Orthorhombic Lu3CrPbO8 from first principles

The starting structure is that of La3PbVO8 (Cmcm), with V replaced by Cr, and La replaced by Lu.

Method
VASP relaxed the atoms and the lattice in PBE+U, with PBE PAW potentials (O, Cr_pv, Lu_3, Pb_d), a 520 eV cutoff, Gaussian smearing of 0.05 eV, U = 3.7 eV on Cr d and 4×4×3 k-points along the computed cell's own vectors. r2SCAN was run once at that geometry, with no U, from the same starting spins. Its potential for Cr has the 3p shell in the core. The spins are collinear and spin–orbit coupling is left out, so no moment has an orbital part. An atom's moment is the part within a sphere round it, so the atoms' moments needn't add up to the cell's. In a test, such moments on V to Ni lay typically 0.2 to 0.4 μB from measured ordered moments. In a test, a search of spin orders like the one below ended with antiparallel spins for three in four known antiferromagnets, and with parallel ones for seven in eight ferromagnets.

Computing times, on virtual CPUs of a shared Intel Xeon server
Method | k-points | Work | Runs | Total CPU time
PBE+U (VASP) | 4×4×3 | 1 cell of 26 atoms, relaxed | 6 | 5.3 h
r2SCAN (VASP) | 4×4×3 | 1 cell of 26 atoms, fixed geometry | 1 | 2.4 h
A total includes any relaxation, mostly from another method's geometry, and further runs for band edges, spin states, other properties or references, whose cells and meshes can differ.

A machine-learned potential finds that the relaxed structure, once disturbed, distorts and gains about 22 meV per atom or more. With the Lu_3 pseudopotential, Lu's bonds to O and F come out up to about 1% shorter than in all-electron runs with the same functional, and volumes up to 4% smaller. The PBE+U formation energy is against the pure elements, each relaxed by the same method but with no U on Cr. It includes the fitted corrections of Wang et al. (2021) that the Materials Project uses: −0.687 eV for each O and −1.999 eV for each Cr. In a test on known compounds, such values lay typically 0.05 eV per atom from measured enthalpies, and over 0.18 in one case of ten. It doesn't show whether the crystal is stable against other compounds.

Results
Property | Method and value
Net spin moment of the 26-atom cell | PBE+U gives 2.00 μB, r2SCAN gives 2.00 μB
Formation energy | PBE+U gives −3.049 eV/atom
Volume | PBE+U gives 13.71 Å³ per atom

In PBE+U the state given has parallel spins, and a gap at the computed k-points. Its spins started with sizes of 4 μB on Cr. The crystal was first relaxed from a start with parallel spins, and one other pattern of signs was then tried at that geometry. The first state is the one given. The other had antiparallel spins that cancel, and lay 1 meV per atom of Cr above it. So small a difference leaves the true order open. The relaxation kept the symmetry of the atoms and their starting spins. Any distortions of under 0.02 Å were then averaged out.

Structure
The crystal is orthorhombic, Cmcm (No. 63), with a = 5.534 Å, b = 17.803 Å, c = 7.235 Å. These and the sites are of the conventional cell, and the computed one has 26 atoms.

Element | Site | Position | Spin moment in PBE+U (μB) | Spin moment in r2SCAN (μB)
O | 8f | 0, 0.2469, 0.5720 | −0.02 | −0.01
O | 8e | 0.2467, 0, 0 | 0.00 | 0.00
O | 8g | 0.2541, 0.3882, 1/4 | −0.01 | −0.01
O | 8g | 0.2459, 0.1305, 1/4 | −0.02 | −0.01
Cr | 4c | 0, 0.6904, 1/4 | 1.10 | 1.02
Lu | 4c | 0, 0.4837, 1/4 | 0.00 | 0.00
Lu | 8f | 0, 0.0955, 0.5128 | 0.01 | 0.01
Pb | 4c | 0, 0.2875, 1/4 | −0.01 | −0.01